Relaxed structures: La2YScO6

In La2YScO6, every Sc atom was replaced by Al or Lu. Each began in the structure of La2YScO6, and the atoms and the lattice relaxed within its symmetry.

La2YLuO6 (Pm), held on the lattice of La2YScO6, relaxed in PBE (doubtful):
{"group": "Pm", "cell": {"a": 6.349, "b": 4.04, "c": 6.833, "beta": 105.57}, "sites": [["La", "1a", 0.2762, 0, 0.2419], ["La", "1b", 0.2237, 0.5, 0.7559], ["Lu", "1a", 0.7367, 0, 0.691], ["O", "1a", 0.0518, 0, 0.9132], ["O", "1a", 0.4002, 0, 0.6718], ["O", "1a", 0.6792, 0, 0.3614], ["O", "1b", 0.1162, 0.5, 0.3482], ["O", "1b", 0.4315, 0.5, 0.0902], ["O", "1b", 0.8192, 0.5, 0.6316], ["Y", "1b", 0.7653, 0.5, 0.2947]]}
